Relaxed structures: TaNb5C3

In TaNb5C3, every Nb atom was replaced by Ti or V. Each began in the structure of TaNb5C3, and the atoms and the lattice relaxed within its symmetry.

TaTi5C3 (R3), relaxed in PBEsol:
{"group": "R3", "cell": {"a": 5.258, "c": 14.615}, "sites": [["C", "9b", 0.0005, 0.3337, 0.3339], ["Ta", "3a", 0, 0, 0.5837], ["Ti", "3a", 0, 0, 0.2529], ["Ti", "3a", 0, 0, 0.9202], ["Ti", "9b", 0.0047, 0.6685, 0.0805]]}

TaV5C3 (R3), relaxed in PBEsol:
{"group": "R3", "cell": {"a": 5.029, "c": 13.728}, "sites": [["C", "9b", 0.0071, 0.3353, 0.0019], ["Ta", "3a", 0, 0, 0.5757], ["V", "3a", 0, 0, 0.2514], ["V", "3a", 0, 0, 0.9183], ["V", "9b", 0.0014, 0.6618, 0.4163]]}

TaV5C3 (R3), held on the lattice of TaNb5C3, relaxed in r2SCAN:
{"group": "R3", "cell": {"a": 5.421, "c": 14.924}, "sites": [["C", "9b", 0.0012, 0.3365, 0.3321], ["Ta", "3a", 0, 0, 0.4176], ["V", "3a", 0, 0, 0.0713], ["V", "3a", 0, 0, 0.7401], ["V", "9b", 0.0031, 0.6683, 0.2582]]}

TaV5C3 (R3), held on the lattice of TaNb5C3, relaxed in PBEsol:
{"group": "R3", "cell": {"a": 5.383, "c": 14.83}, "sites": [["C", "9b", 0.0029, 0.3344, 0.0013], ["Ta", "3a", 0, 0, 0.5829], ["V", "3a", 0, 0, 0.2613], ["V", "3a", 0, 0, 0.9299], ["V", "9b", 0.0013, 0.6649, 0.074]]}
